Relaxed structures: NaZnSb

Biaxial strain was applied to NaZnSb in the (001) plane. Positive strain is tensile. The atoms and the rest of the lattice relaxed, so that the only stress is the imposed one.

NaZnSb (P4/nmm), relaxed in LDA (CP2K):
{"group": "P4/nmm", "origin": 2, "cell": {"a": 4.34, "c": 7.177}, "sites": [["Na", "2c", 0.25, 0.25, 0.3388], ["Sb", "2c", 0.25, 0.25, 0.7712], ["Zn", "2a", 0.25, 0.75, 0]]}

NaZnSb (P4/nmm), -1.5% biaxial strain in the (001) plane, relaxed in r2SCAN (VASP):
{"group": "P4/nmm", "origin": 2, "cell": {"a": 4.355, "c": 7.513}, "sites": [["Na", "2c", 0.25, 0.25, 0.3456], ["Sb", "2c", 0.25, 0.25, 0.7769], ["Zn", "2a", 0.25, 0.75, 0]]}

NaZnSb (P4/nmm), -1.5% biaxial strain in the (001) plane, relaxed in PBEsol (VASP):
{"group": "P4/nmm", "origin": 2, "cell": {"a": 4.331, "c": 7.481}, "sites": [["Na", "2c", 0.25, 0.25, 0.3454], ["Sb", "2c", 0.25, 0.25, 0.7766], ["Zn", "2a", 0.25, 0.75, 0]]}

NaZnSb (P4/nmm), -1.5% biaxial strain in the (001) plane, relaxed in LDA (CP2K):
{"group": "P4/nmm", "origin": 2, "cell": {"a": 4.277, "c": 7.263}, "sites": [["Na", "2c", 0.25, 0.25, 0.3438], ["Sb", "2c", 0.25, 0.25, 0.7711], ["Zn", "2a", 0.25, 0.75, 0]]}

NaZnSb (P4/nmm), +1.5% biaxial strain in the (001) plane, relaxed in r2SCAN (VASP):
{"group": "P4/nmm", "origin": 2, "cell": {"a": 4.488, "c": 7.346}, "sites": [["Na", "2c", 0.25, 0.25, 0.3401], ["Sb", "2c", 0.25, 0.25, 0.7775], ["Zn", "2a", 0.25, 0.75, 0]]}

NaZnSb (P4/nmm), +1.5% biaxial strain in the (001) plane, relaxed in PBEsol (VASP):
{"group": "P4/nmm", "origin": 2, "cell": {"a": 4.463, "c": 7.311}, "sites": [["Na", "2c", 0.25, 0.25, 0.3397], ["Sb", "2c", 0.25, 0.25, 0.7778], ["Zn", "2a", 0.25, 0.75, 0]]}

NaZnSb (P4/nmm), +1.5% biaxial strain in the (001) plane, relaxed in LDA (CP2K):
{"group": "P4/nmm", "origin": 2, "cell": {"a": 4.407, "c": 7.087}, "sites": [["Na", "2c", 0.25, 0.25, 0.3349], ["Sb", "2c", 0.25, 0.25, 0.7718], ["Zn", "2a", 0.25, 0.75, 0]]}

NaZnSb (P4/nmm), +3% biaxial strain in the (001) plane, relaxed in r2SCAN (VASP):
{"group": "P4/nmm", "origin": 2, "cell": {"a": 4.554, "c": 7.273}, "sites": [["Na", "2c", 0.25, 0.25, 0.3388], ["Sb", "2c", 0.25, 0.25, 0.7789], ["Zn", "2a", 0.25, 0.75, 0]]}

NaZnSb (P4/nmm), +3% biaxial strain in the (001) plane, relaxed in PBEsol (VASP):
{"group": "P4/nmm", "origin": 2, "cell": {"a": 4.529, "c": 7.227}, "sites": [["Na", "2c", 0.25, 0.25, 0.3373], ["Sb", "2c", 0.25, 0.25, 0.7789], ["Zn", "2a", 0.25, 0.75, 0]]}

NaZnSb (P4/nmm), +3% biaxial strain in the (001) plane, relaxed in LDA (CP2K):
{"group": "P4/nmm", "origin": 2, "cell": {"a": 4.472, "c": 6.968}, "sites": [["Na", "2c", 0.25, 0.25, 0.3265], ["Sb", "2c", 0.25, 0.25, 0.7716], ["Zn", "2a", 0.25, 0.75, 0]]}

NaZnSb (P4/nmm), +3% biaxial strain in the (001) plane, other dimensions held, relaxed in r2SCAN (VASP):
{"group": "P4/nmm", "origin": 2, "cell": {"a": 4.554, "c": 7.42}, "sites": [["Na", "2c", 0.25, 0.25, 0.3398], ["Sb", "2c", 0.25, 0.25, 0.7814], ["Zn", "2a", 0.25, 0.75, 0]]}

NaZnSb (P4/nmm), +3% biaxial strain in the (001) plane, other dimensions held, relaxed in PBEsol (VASP):
{"group": "P4/nmm", "origin": 2, "cell": {"a": 4.529, "c": 7.398}, "sites": [["Na", "2c", 0.25, 0.25, 0.3398], ["Sb", "2c", 0.25, 0.25, 0.7822], ["Zn", "2a", 0.25, 0.75, 0]]}

NaZnSb (P4/nmm), +3% biaxial strain in the (001) plane, other dimensions held, relaxed in LDA (CP2K):
{"group": "P4/nmm", "origin": 2, "cell": {"a": 4.472, "c": 7.173}, "sites": [["Na", "2c", 0.25, 0.25, 0.3342], ["Sb", "2c", 0.25, 0.25, 0.7762], ["Zn", "2a", 0.25, 0.75, 0]]}
